Computed properties of WFeB (Fmmm)

WFeB was built from MoFeB (Fmmm; itself made from Mn2B by substitution) by replacing Mo by W.

Structure relaxed by PBE in the program VASP. Also run on that structure: r2SCAN (GPAW). Relaxed separately: the machine-learned potential PET-OMat-S.

Computing times, on virtual CPUs of a shared server
Method | k-points | One run
PBE (VASP) | 8×8×4 | not given
r2SCAN (GPAW) | 8×8×4 | 5.8 min on 8 CPUs
PET-OMat-S | n/a | under 1 s on 1 CPU
One run is the wall time to compute the 12-atom cell from scratch, at fixed geometry with those k-points, plus any analysis of its bands, orbitals and charges, which differs between methods.

A machine-learned potential finds that this structure, once disturbed, distorts and gains at least 24 meV per atom. The density of states is a broadened average over interpolated bands, and can be 20% or more from the value at the Fermi level itself. Bulk WFeB was computed with one antiparallel order, which can lower its symmetry. At its relaxed geometry under PBE, the parallel order ends about 20 meV per magnetic atom higher, and no other order was tried.

data_WFeB
_symmetry_space_group_name_H-M 'Fmmm'
_symmetry_Int_Tables_number 69
_cell_length_a 4.568
_cell_length_b 7.597
_cell_length_c 7.649
_cell_angle_alpha 90
_cell_angle_beta 90
_cell_angle_gamma 90
loop_
_atom_site_label
_atom_site_fract_x
_atom_site_fract_y
_atom_site_fract_z
B1 0.25 0.25 0.25
Fe1 0 0.3213 0
W1 0 0 0.1671

Property | PBE | PET-OMat-S | r2SCAN
Formation energy (eV/atom) | −0.143 | −0.108 | n/a
Volume per atom (Å³) | 11.06 | 11.05 | n/a
Density of states within 0.4 eV of E_F (states/eV per atom) | 0.66 | n/a | 0.43

It has no band gap in PBE, and the states at the Fermi level are mainly Fe d and W d.

At 0 K, PET-OMat-S finds it unstable, with imaginary vibration at the zone centre (down to 173i cm⁻¹).